Relaxed structures: TiCoNiZn

Films of TiCoNiZn with (110) faces were cut to different thicknesses. Each has the bulk's composition, and bare surfaces. The in-plane lattice was held at the bulk's, and all atoms relaxed.

TiCoNiZn (F-43m), relaxed in r2SCAN+rVV10:
{"group": "F-43m", "cell": {"a": 5.762}, "sites": [["Co", "4c", 0.25, 0.25, 0.25], ["Ni", "4d", 0.25, 0.25, 0.75], ["Ti", "4a", 0, 0, 0], ["Zn", "4b", 0, 0, 0.5]]}

The (110) surface of TiCoNiZn (F-43m), 4.1 Å film, relaxed in r2SCAN:
8
Lattice="5.7802 0 0 0 4.0872 0 0 0 15.0354" pbc="T T F"
Zn 5.768 2.044 6.338
Ti 2.853 2.044 6.535
Ni 1.355 0 6.624
Co 4.474 0 6.707
Co 1.584 2.044 8.329
Ni 4.245 2.044 8.412
Ti 5.743 0 8.501
Zn 2.877 0 8.697

The (110) surface of TiCoNiZn (F-43m), 4.1 Å film, relaxed in PBEsol:
8
Lattice="5.7569 0 0 0 4.0707 0 0 0 15.0354" pbc="T T F"
Zn 5.743 2.035 6.336
Ti 2.843 2.035 6.534
Ni 1.346 0 6.623
Co 4.46 0 6.717
Co 1.581 2.035 8.318
Ni 4.225 2.035 8.413
Ti 5.722 0 8.501
Zn 2.864 0 8.7

The (110) surface of TiCoNiZn (F-43m), 4.1 Å film, relaxed in r2SCAN+rVV10:
8
Lattice="5.7617 0 0 0 4.0741 0 0 0 15.0354" pbc="T T F"
Zn 5.749 2.037 6.338
Ti 2.85 2.037 6.522
Ni 1.351 0 6.626
Co 4.454 0 6.711
Co 1.573 2.037 8.324
Ni 4.232 2.037 8.409
Ti 5.731 0 8.513
Zn 2.868 0 8.698

The (110) surface of TiCoNiZn (F-43m), 6.1 Å film, relaxed in r2SCAN:
12
Lattice="5.7802 0 0 0 4.0872 0 0 0 17.0708" pbc="T T F"
Zn 5.779 2.044 6.339
Ti 2.904 2.044 6.531
Ni 1.381 0 6.615
Co 4.412 0 6.62
Zn 2.887 0 8.535
Ti 5.75 0 8.535
Co 1.446 2.044 8.535
Ni 4.318 2.044 8.535
Ni 1.381 0 10.456
Co 4.412 0 10.451
Ti 2.904 2.044 10.54
Zn 5.779 2.044 10.732

The (110) surface of TiCoNiZn (F-43m), 6.1 Å film, relaxed in PBEsol:
12
Lattice="5.7569 0 0 0 4.0707 0 0 0 17.0708" pbc="T T F"
Zn -0.001 2.035 6.345
Ti 2.892 2.035 6.547
Ni 1.375 0 6.618
Co 4.392 0 6.632
Zn 2.872 0 8.535
Ti 5.731 0 8.535
Co 1.437 2.035 8.535
Ni 4.307 2.035 8.535
Co 4.392 0 10.439
Ni 1.375 0 10.453
Ti 2.892 2.035 10.524
Zn -0.001 2.035 10.726

The (110) surface of TiCoNiZn (F-43m), 6.1 Å film, relaxed in r2SCAN+rVV10:
12
Lattice="5.7617 0 0 0 4.0741 0 0 0 17.0708" pbc="T T F"
Zn 5.761 2.037 6.344
Ti 2.894 2.037 6.526
Ni 1.379 0 6.617
Co 4.395 0 6.621
Zn 2.878 0 8.535
Ti 5.733 0 8.535
Co 1.44 2.037 8.535
Ni 4.304 2.037 8.535
Ni 1.379 0 10.454
Co 4.395 0 10.45
Ti 2.894 2.037 10.545
Zn 5.761 2.037 10.727

The (110) surface of TiCoNiZn (F-43m), 8.1 Å film, relaxed in r2SCAN:
16
Lattice="5.7802 0 0 0 4.0872 0 0 0 19.1062" pbc="T T F"
Zn 0.002 2.044 6.292
Ti 2.897 2.044 6.52
Ni 1.364 0 6.635
Co 4.448 0 6.654
Zn 2.887 0 8.543
Co 1.426 2.044 8.463
Ni 4.34 2.044 8.496
Ti 5.758 0 8.573
Ti 2.868 2.044 10.534
Ni 1.45 0 10.61
Co 4.316 0 10.644
Zn 5.777 2.044 10.563
Co 1.557 2.044 12.453
Ni 4.254 2.044 12.471
Ti 0.007 0 12.586
Zn 2.892 0 12.814

The (110) surface of TiCoNiZn (F-43m), 8.1 Å film, relaxed in PBEsol:
16
Lattice="5.7569 0 0 0 4.0707 0 0 0 19.1062" pbc="T T F"
Zn 0.001 2.035 6.297
Ti 2.89 2.035 6.535
Ni 1.351 0 6.645
Co 4.435 0 6.674
Zn 2.873 0 8.549
Co 1.417 2.035 8.457
Ni 4.325 2.035 8.496
Ti 5.735 0 8.589
Ti 2.856 2.035 10.517
Ni 1.446 0 10.611
Co 4.296 0 10.649
Zn 5.752 2.035 10.557
Co 1.556 2.035 12.432
Ni 4.23 2.035 12.461
Ti 0.011 0 12.571
Zn 2.88 0 12.809

The (110) surface of TiCoNiZn (F-43m), 8.1 Å film, relaxed in r2SCAN+rVV10:
16
Lattice="5.7617 0 0 0 4.0741 0 0 0 19.1062" pbc="T T F"
Zn 0.003 2.037 6.298
Ti 2.89 2.037 6.515
Ni 1.361 0 6.641
Co 4.43 0 6.658
Zn 2.877 0 8.548
Co 1.421 2.037 8.463
Ni 4.325 2.037 8.496
Ti 5.74 0 8.578
Ti 2.859 2.037 10.528
Ni 1.444 0 10.611
Co 4.302 0 10.643
Zn 5.758 2.037 10.559
Co 1.549 2.037 12.448
Ni 4.242 2.037 12.465
Ti 0.009 0 12.591
Zn 2.884 0 12.808

The (110) surface of TiCoNiZn (F-43m), 10.2 Å film, relaxed in r2SCAN:
20
Lattice="5.7802 0 0 0 4.0872 0 0 0 21.1416" pbc="T T F"
Zn 0.006 2.044 6.32
Ti 2.905 2.044 6.51
Ni 1.386 0 6.616
Co 4.428 0 6.623
Zn 2.886 0 8.531
Ti 5.759 0 8.533
Co 1.441 2.044 8.491
Ni 4.324 2.044 8.521
Ni 1.447 0 10.571
Co 4.32 0 10.571
Ti 2.879 2.044 10.571
Zn 5.777 2.044 10.571
Zn 2.886 0 12.611
Ti 5.759 0 12.608
Ni 4.324 2.044 12.621
Co 1.441 2.044 12.65
Ni 1.386 0 14.526
Co 4.428 0 14.518
Ti 2.905 2.044 14.632
Zn 0.006 2.044 14.822

The (110) surface of TiCoNiZn (F-43m), 10.2 Å film, relaxed in PBEsol:
20
Lattice="5.7569 0 0 0 4.0707 0 0 0 21.1416" pbc="T T F"
Zn 0.006 2.035 6.334
Ti 2.895 2.035 6.536
Ni 1.375 0 6.626
Co 4.414 0 6.645
Zn 2.872 0 8.54
Ti 5.737 0 8.548
Co 1.435 2.035 8.497
Ni 4.307 2.035 8.529
Ni 1.442 0 10.571
Co 4.302 0 10.571
Ti 2.867 2.035 10.571
Zn 5.755 2.035 10.571
Zn 2.872 0 12.602
Ti 5.737 0 12.594
Co 1.435 2.035 12.644
Ni 4.307 2.035 12.612
Ni 1.375 0 14.515
Co 4.414 0 14.497
Ti 2.895 2.035 14.606
Zn 0.006 2.035 14.808

The (110) surface of TiCoNiZn (F-43m), 10.2 Å film, relaxed in r2SCAN+rVV10:
20
Lattice="5.7617 0 0 0 4.0741 0 0 0 21.1416" pbc="T T F"
Zn 0.006 2.037 6.33
Ti 2.895 2.037 6.51
Ni 1.383 0 6.625
Co 4.411 0 6.633
Zn 2.877 0 8.537
Ti 5.742 0 8.541
Co 1.436 2.037 8.497
Ni 4.31 2.037 8.525
Ni 1.442 0 10.571
Co 4.306 0 10.571
Ti 2.87 2.037 10.571
Zn 5.758 2.037 10.571
Zn 2.877 0 12.605
Ti 5.742 0 12.601
Co 1.436 2.037 12.644
Ni 4.31 2.037 12.617
Ni 1.383 0 14.517
Co 4.411 0 14.509
Ti 2.895 2.037 14.632
Zn 0.006 2.037 14.812
